Crystal record: Ni5B (I4/mmm)

Ni5B was modelled from Pd5B (I4/mmm) by replacing Pd by Ni.

How was it computed?
The geometry is from PBE (VASP, 520 eV cutoff) under symmetry constraints. Values from the machine-learned potential PET-OMat-S follow a separate relaxation.

Computing times, on virtual CPUs of a shared server
Method | k-points | Work | Runs | Total CPU time
PBE (VASP) | 13×13×13 | 4 cells of 6 atoms, relaxed | 22 | 2.8 h
PET-OMat-S | n/a | 4 cells of 6 atoms, relaxed, some with phonons and elastic constants | 50 | 0.4 min
This crystal was computed as one of a series. A total includes any relaxation, mostly from another method's geometry, and further runs for band edges, spin states, other properties or references, whose cells and meshes can differ.

A machine-learned potential finds that this structure, once disturbed, distorts and gains at least 88 meV per atom. The density of states is a broadened average over interpolated bands, and can be 20% or more from the value at the Fermi level itself. Bulk Ni5B was computed with parallel spins. At its relaxed geometry under PBE, the lower of two antiparallel starts ends within 15 meV per magnetic atom, so the true order is left open.

Where are the atoms?
data_Ni5B
_symmetry_space_group_name_H-M 'I4/mmm'
_symmetry_Int_Tables_number 139
_cell_length_a 2.811
_cell_length_b 2.811
_cell_length_c 15.925
_cell_angle_alpha 90
_cell_angle_beta 90
_cell_angle_gamma 90
loop_
_atom_site_label
_atom_site_fract_x
_atom_site_fract_y
_atom_site_fract_z
B1 0 0 0
Ni1 0 0 0.1183
Ni2 0 0 0.5
Ni3 0 0 0.2932

What does the calculation predict?
Method | Formation energy (eV/atom) | Spin moment per atom (μB) | Volume per atom (Å³) | Density of states at E_F (states/eV per atom)
PBE | 0.051 | 0.20 | 10.48 | 1.00
PET-OMat-S | 0.059 | n/a | 10.38 | n/a

It has no band gap in PBE, and the states at the Fermi level are mainly Ni d.

What is known of its stability?
At 0 K, PET-OMat-S finds it unstable against strain. In PBE it is unstable against its elements.